Relaxed structures: LaCuO2

In LaCuO2, every Cu atom was replaced by Li or Ag. Each began in the structure of LaCuO2, and the atoms and the lattice relaxed within its symmetry.

LaCuO2 (P63/mmc), relaxed in r2SCAN+D3(BJ)-ATM (our DFT code):
{"group": "P6_3/mmc", "cell": {"a": 3.84, "c": 11.251}, "sites": [["Cu", "2c", "1/3", "2/3", 0.25], ["La", "2a", 0, 0, 0], ["O", "4f", "1/3", "2/3", 0.0907]]}

LaCuO2 (P63/mmc), relaxed in HISS (our DFT code):
{"group": "P6_3/mmc", "cell": {"a": 3.827, "c": 11.368}, "sites": [["Cu", "2c", "1/3", "2/3", 0.25], ["La", "2a", 0, 0, 0], ["O", "4f", "1/3", "2/3", 0.0913]]}

LaCuO2 (P63/mmc), relaxed in WC (SIESTA):
{"group": "P6_3/mmc", "cell": {"a": 3.824, "c": 11.246}, "sites": [["Cu", "2c", "1/3", "2/3", 0.25], ["La", "2a", 0, 0, 0], ["O", "4f", "1/3", "2/3", 0.0895]]}

LaLiO2 (P63/mmc), relaxed in r2SCAN (our DFT code):
{"group": "P6_3/mmc", "cell": {"a": 3.767, "c": 11.633}, "sites": [["La", "2a", 0, 0, 0], ["Li", "2c", "1/3", "2/3", 0.25], ["O", "4f", "1/3", "2/3", 0.0971]]}

LaLiO2 (P63/mmc), relaxed in PBEsol (our DFT code):
{"group": "P6_3/mmc", "cell": {"a": 3.738, "c": 11.571}, "sites": [["La", "2a", 0, 0, 0], ["Li", "2c", "1/3", "2/3", 0.25], ["O", "4f", "1/3", "2/3", 0.0962]]}

LaLiO2 (P63/mmc), relaxed in HISS (our DFT code):
{"group": "P6_3/mmc", "cell": {"a": 3.754, "c": 11.59}, "sites": [["La", "2a", 0, 0, 0], ["Li", "2c", "1/3", "2/3", 0.25], ["O", "4f", "1/3", "2/3", 0.0974]]}

LaLiO2 (P63/mmc), relaxed in HSE06 (VASP):
{"group": "P6_3/mmc", "cell": {"a": 3.753, "c": 11.608}, "sites": [["La", "2a", 0, 0, 0], ["Li", "2c", "1/3", "2/3", 0.25], ["O", "4f", "1/3", "2/3", 0.0971]]}

LaLiO2 (P63/mmc), relaxed in WC (SIESTA):
{"group": "P6_3/mmc", "cell": {"a": 3.75, "c": 11.657}, "sites": [["La", "2a", 0, 0, 0], ["Li", "2c", "1/3", "2/3", 0.25], ["O", "4f", "1/3", "2/3", 0.0956]]}

LaAgO2 (P63/mmc), relaxed in r2SCAN+D3(BJ)-ATM (our DFT code):
{"group": "P6_3/mmc", "cell": {"a": 3.809, "c": 12.284}, "sites": [["Ag", "2c", "1/3", "2/3", 0.25], ["La", "2a", 0, 0, 0], ["O", "4f", "1/3", "2/3", 0.0844]]}

LaAgO2 (P63/mmc), relaxed in HISS (our DFT code):
{"group": "P6_3/mmc", "cell": {"a": 3.805, "c": 12.346}, "sites": [["Ag", "2c", "1/3", "2/3", 0.25], ["La", "2a", 0, 0, 0], ["O", "4f", "1/3", "2/3", 0.085]]}

LaAgO2 (P63/mmc), relaxed in HSE06 (VASP):
{"group": "P6_3/mmc", "cell": {"a": 3.807, "c": 12.354}, "sites": [["Ag", "2c", "1/3", "2/3", 0.25], ["La", "2a", 0, 0, 0], ["O", "4f", "1/3", "2/3", 0.0844]]}

LaAgO2 (P63/mmc), relaxed in WC (SIESTA):
{"group": "P6_3/mmc", "cell": {"a": 3.799, "c": 12.21}, "sites": [["Ag", "2c", "1/3", "2/3", 0.25], ["La", "2a", 0, 0, 0], ["O", "4f", "1/3", "2/3", 0.0833]]}
